Relaxed structures: MgTe

Films of MgTe with (11-20) faces were cut to different thicknesses. Each has the bulk's composition, and bare surfaces. The in-plane lattice was held at the bulk's, and all atoms relaxed.

The (11-20) surface of MgTe (P63mc), 4.6 Å film, relaxed in PBEsol (VASP):
8
Lattice="7.4148 0 0 0 7.9014 0 0 0 15.2814" pbc="T T F"
Te 2.616 1.397 6.275
Te 6.324 6.504 6.275
Mg 0.127 0.84 7.266
Mg 3.835 7.061 7.266
Mg 3.835 3.111 8.016
Mg 0.127 4.791 8.016
Te 6.324 2.554 9.006
Te 2.616 5.348 9.006

The (11-20) surface of MgTe (P63mc), 9.1 Å film, relaxed in PBEsol (VASP):
16
Lattice="7.4148 0 0 0 7.9014 0 0 0 19.8443" pbc="T T F"
Te 2.749 1.447 6.288
Te 6.456 6.454 6.288
Mg 0.237 0.843 7.135
Mg 3.945 7.058 7.135
Mg 3.544 2.634 8.633
Mg 7.252 5.268 8.633
Te 6.371 2.602 8.857
Te 2.664 5.299 8.857
Te 2.664 1.349 10.988
Te 6.371 6.553 10.988
Mg 7.252 1.317 11.212
Mg 3.544 6.584 11.212
Mg 3.945 3.108 12.71
Mg 0.237 4.794 12.71
Te 6.456 2.504 13.556
Te 2.749 5.398 13.556
